Relaxed structures: Pb3C2Ge

Films of Pb3C2Ge with (11-20) faces were cut to different thicknesses. Each has the bulk's composition, and bare surfaces. Indices refer to the conventional cell of the ordered crystal (P3m1). The in-plane lattice was held at the bulk's, and all atoms relaxed.

The (11-20) surface of Pb3C2Ge (P3m1), 3.9 Å film, relaxed in PBEsol (GPAW):
12
Lattice="10.1063 0 0 0 6.7706 0 0 0 14.9544" pbc="T T F"
Ge 8.245 5.578 5.636
Pb 7.468 2.872 6.581
Pb 0.673 1.283 6.811
C 2.865 1.402 6.853
C 9.485 6.161 6.955
Pb 4.11 6.401 7.267
Pb 4.11 3.016 7.687
C 9.485 2.776 8
Pb 0.673 4.669 8.144
C 2.865 4.787 8.101
Pb 7.468 6.258 8.373
Ge 8.245 2.192 9.319

The (11-20) surface of Pb3C2Ge (P3m1), 5.9 Å film, relaxed in PBEsol (GPAW):
18
Lattice="10.1063 0 0 0 6.7706 0 0 0 16.9089" pbc="T T F"
Pb 8.931 4.896 5.795
Pb 0.617 0.993 6.648
Pb 3.635 5.644 6.624
C 9.631 3.077 6.969
Ge 6.427 4.604 7.108
C 2.828 0.862 7.809
Pb 7.599 0.074 8.454
Pb 4.604 2.648 8.454
Ge 8.314 2.901 8.454
Pb 0.88 4.322 8.454
C 3.118 4.38 8.454
C 9.882 6.456 8.454
C 2.828 0.862 9.1
Ge 6.427 4.604 9.801
C 9.631 3.077 9.94
Pb 0.617 0.993 10.261
Pb 3.635 5.644 10.285
Pb 8.931 4.896 11.113

The (11-20) surface of Pb3C2Ge (P3m1), 7.8 Å film, relaxed in PBEsol (GPAW):
24
Lattice="10.1063 0 0 0 6.7706 0 0 0 18.8633" pbc="T T F"
Ge 6.994 6.564 6.146
Pb 7.995 3.833 6.49
Pb 0.48 1.034 6.663
Pb 4.117 5.96 6.683
C 2.711 0.86 7.171
C 9.933 3.144 7.275
Ge 6.544 1.693 7.72
Pb 3.896 2.294 8.413
C 3.417 4.574 8.418
Pb 1.122 4.523 8.471
C 0.268 6.615 8.68
Pb 8.106 6.3 9.011
Pb 8.106 2.915 9.852
C 0.268 3.23 10.183
Pb 1.122 1.137 10.392
C 3.417 1.189 10.445
Pb 3.896 5.68 10.45
Ge 6.544 5.078 11.144
C 9.933 6.529 11.588
C 2.711 4.245 11.692
Pb 4.117 2.575 12.18
Pb 0.48 4.419 12.201
Pb 7.995 0.448 12.373
Ge 6.994 3.179 12.717
